Relaxed structures: ZrNi2Al5

In ZrNi2Al5, every Al atom was replaced by Si, Cd or In. Each began in the structure of ZrNi2Al5, and the atoms and the lattice relaxed within its symmetry.

ZrNi2Al5 (I4/mmm), relaxed in r2SCAN (VASP):
{"group": "I4/mmm", "cell": {"a": 3.996, "c": 14.467}, "sites": [["Al", "2b", 0, 0, 0.5], ["Al", "8g", 0, 0.5, 0.1484], ["Ni", "4e", 0, 0, 0.2397], ["Zr", "2a", 0, 0, 0]]}

ZrNi2Al5 (I4/mmm), relaxed in PBEsol (Quantum ESPRESSO):
{"group": "I4/mmm", "cell": {"a": 3.988, "c": 14.455}, "sites": [["Al", "2b", 0, 0, 0.5], ["Al", "8g", 0, 0.5, 0.148], ["Ni", "4e", 0, 0, 0.2399], ["Zr", "2a", 0, 0, 0]]}

ZrNi2Al5 (I4/mmm), relaxed in SOGGA (VASP):
{"group": "I4/mmm", "cell": {"a": 3.982, "c": 14.431}, "sites": [["Al", "2b", 0, 0, 0.5], ["Al", "8g", 0, 0.5, 0.1479], ["Ni", "4e", 0, 0, 0.2403], ["Zr", "2a", 0, 0, 0]]}

ZrNi2Si5 (I4/mmm), unstable to distortion according to a learned potential, relaxed in PBEsol (Quantum ESPRESSO):
{"group": "I4/mmm", "cell": {"a": 3.666, "c": 16.054}, "sites": [["Ni", "4e", 0, 0, 0.2664], ["Si", "2b", 0, 0, 0.5], ["Si", "8g", 0, 0.5, 0.1439], ["Zr", "2a", 0, 0, 0]]}

ZrNi2Si5 (I4/mmm), unstable to distortion according to a learned potential, relaxed in SOGGA (VASP):
{"group": "I4/mmm", "cell": {"a": 3.665, "c": 15.796}, "sites": [["Ni", "4e", 0, 0, 0.2636], ["Si", "2b", 0, 0, 0.5], ["Si", "8g", 0, 0.5, 0.144], ["Zr", "2a", 0, 0, 0]]}

ZrNi2Cd5 (I4/mmm), unstable to distortion according to a learned potential, relaxed in PBEsol (Quantum ESPRESSO):
{"group": "I4/mmm", "cell": {"a": 4.532, "c": 13.562}, "sites": [["Cd", "2b", 0, 0, 0.5], ["Cd", "8g", 0, 0.5, 0.1441], ["Ni", "4e", 0, 0, 0.2422], ["Zr", "2a", 0, 0, 0]]}

ZrNi2Cd5 (I4/mmm), unstable to distortion according to a learned potential, relaxed in SOGGA (VASP):
{"group": "I4/mmm", "cell": {"a": 4.513, "c": 13.528}, "sites": [["Cd", "2b", 0, 0, 0.5], ["Cd", "8g", 0, 0.5, 0.1439], ["Ni", "4e", 0, 0, 0.2431], ["Zr", "2a", 0, 0, 0]]}

ZrNi2In5 (I4/mmm), relaxed in SOGGA (VASP):
{"group": "I4/mmm", "cell": {"a": 4.296, "c": 15.69}, "sites": [["In", "2b", 0, 0, 0.5], ["In", "8g", 0, 0.5, 0.148], ["Ni", "4e", 0, 0, 0.2418], ["Zr", "2a", 0, 0, 0]]}

ZrNi2Cd5 (I4/mmm), held on the lattice of ZrNi2Al5, relaxed in r2SCAN (VASP):
{"group": "I4/mmm", "cell": {"a": 3.996, "c": 14.468}, "sites": [["Cd", "2b", 0, 0, 0.5], ["Cd", "8g", 0, 0.5, 0.1423], ["Ni", "4e", 0, 0, 0.247], ["Zr", "2a", 0, 0, 0]]}

ZrNi2Cd5 (I4/mmm), held on the lattice of ZrNi2Al5, relaxed in PBEsol (Quantum ESPRESSO):
{"group": "I4/mmm", "cell": {"a": 3.988, "c": 14.455}, "sites": [["Cd", "2b", 0, 0, 0.5], ["Cd", "8g", 0, 0.5, 0.1421], ["Ni", "4e", 0, 0, 0.247], ["Zr", "2a", 0, 0, 0]]}

ZrNi2Cd5 (I4/mmm), held on the lattice of ZrNi2Al5, relaxed in SOGGA (VASP):
{"group": "I4/mmm", "cell": {"a": 3.982, "c": 14.43}, "sites": [["Cd", "2b", 0, 0, 0.5], ["Cd", "8g", 0, 0.5, 0.1419], ["Ni", "4e", 0, 0, 0.2472], ["Zr", "2a", 0, 0, 0]]}
